Relaxed structures: MoSe2

One point defect at a time was put into MoSe2: Mo vacancy; Se-on-Mo antisite. The perfect cell has 24 atoms. Its lattice was held, and the atoms relaxed.

MoSe2 (P63/mmc), relaxed in PBE+D3(BJ) (VASP):
{"group": "P6_3/mmc", "cell": {"a": 3.278, "c": 12.727}, "sites": [["Mo", "2c", "1/3", "2/3", 0.25], ["Se", "4f", "1/3", "2/3", 0.6183]]}

A neutral Mo vacancy in MoSe2 (P63/mmc), 24-atom cell, relaxed in PBE+D3(BJ) (VASP):
{"group": "P-6m2", "cell": {"a": 6.556, "c": 12.727}, "sites": [["Mo", "1d", "1/3", "2/3", 0.5], ["Mo", "3j", 0.0024, 0.5012, 0], ["Mo", "3k", 0.3334, 0.1667, 0.5], ["Se", "2g", 0, 0, 0.3685], ["Se", "2h", "1/3", "2/3", 0.1321], ["Se", "6n", 0.3237, 0.1619, 0.1283], ["Se", "6n", 0.5001, 0.0002, 0.3681]]}

A neutral Se-on-Mo antisite in MoSe2 (P63/mmc), 24-atom cell, spin-polarized, relaxed in PBE+D3(BJ) (VASP):
{"group": "Amm2", "cell": {"a": 12.727, "b": 6.556, "c": 11.355}, "sites": [["Mo", "2a", 0, 0, 0.339], ["Mo", "2a", 0, 0, 0.8395], ["Mo", "2b", 0.5, 0, 0.6768], ["Mo", "4d", 0, 0.25, 0.5886], ["Mo", "4e", 0.5, 0.2404, 0.425], ["Se", "2b", 0.5, 0, 0.1088], ["Se", "4c", 0.1313, 0, 0.6726], ["Se", "4c", 0.1315, 0, 0.1722], ["Se", "4c", 0.3693, 0, 0.8421], ["Se", "4c", 0.3701, 0, 0.3386], ["Se", "8f", 0.132, 0.2496, 0.4221], ["Se", "8f", 0.3607, 0.2297, 0.5886]]}
